Computed properties of NaAgAl2S2Te2 (C2)

NaAgAl2S2Te2 was built from AgAlSTe (I212121) by replacing 50% of the Ag by Na in an ordered pattern.

We optimised the atoms and lattice with plane-wave r2SCAN in our DFT code, keeping the symmetry. We then ran the hybrid HSE06 (our DFT code) on the result. For comparison we relaxed it with PBEsol (our DFT code).

Computing times, on virtual CPUs of a shared Intel Xeon server
Method | k-points | One run
r2SCAN (our DFT code) | 6×6×6 | 2.9 min on 4 CPUs
PBEsol (our DFT code) | 6×6×6 | 3.1 min on 2 CPUs
LAK (VASP) | 6×6×6 | not given
TASK (VASP) | 6×6×6 | not given
HSE06 (our DFT code) | 3×3×3 | 4.7 min on 1 CPU
DD-RSH-CAM (our DFT code) | 3×3×3 | 4.1 min on 1 CPU
One run is the wall time to compute the 8-atom cell from scratch, at fixed geometry with those k-points, plus any analysis of its bands, orbitals and charges, which differs between methods. One run of DD-RSH-CAM (our DFT code) leaves out the run for its permittivity.

Spin-orbit coupling is left out of the properties listed below, though the crystal holds Te. The formation energy's elemental references include the S8 molecule.

data_NaAgAl2S2Te2
_symmetry_space_group_name_H-M 'C2'
_symmetry_Int_Tables_number 5
_cell_length_a 8.699
_cell_length_b 10.574
_cell_length_c 6.068
_cell_angle_alpha 90
_cell_angle_beta 131.13
_cell_angle_gamma 90
loop_
_atom_site_label
_atom_site_fract_x
_atom_site_fract_y
_atom_site_fract_z
Al1 0 0.3696 0.5
Al2 0 0.1455 0
S1 0.3169 0.7573 0.0783
Na1 0 0.8041 0.5
Ag1 0 0.6463 0
Te1 0.2443 0.0099 0.4781

Na has 2 S at 2.73 and 2 Te at 3.11 Å; Al has 2 S at 2.27 and 2 Te at 2.60 to 2.62 Å; Ag has 2 S at 2.73 and 2 Te at 2.79 Å.

At 0 K, r2SCAN finds no imaginary vibration at the zone centre.

Property | Method and value
Band gap (eV) | r2SCAN gives 2.30, HSE06 gives 2.75, PBEsol gives 1.72
Formation energy (eV/atom) | r2SCAN gives −0.881, PBEsol gives −0.696
Volume per atom (Å³) | r2SCAN gives 26.27, PBEsol gives 25.51
Mean static permittivity | r2SCAN gives 9.2, PBEsol gives 9.6
Bulk modulus (GPa) | PBEsol gives 37
Harmonic-mean electron mass (m_e) | r2SCAN gives 0.244, PBEsol gives 0.210

In r2SCAN the valence edge is mainly Te p and S p.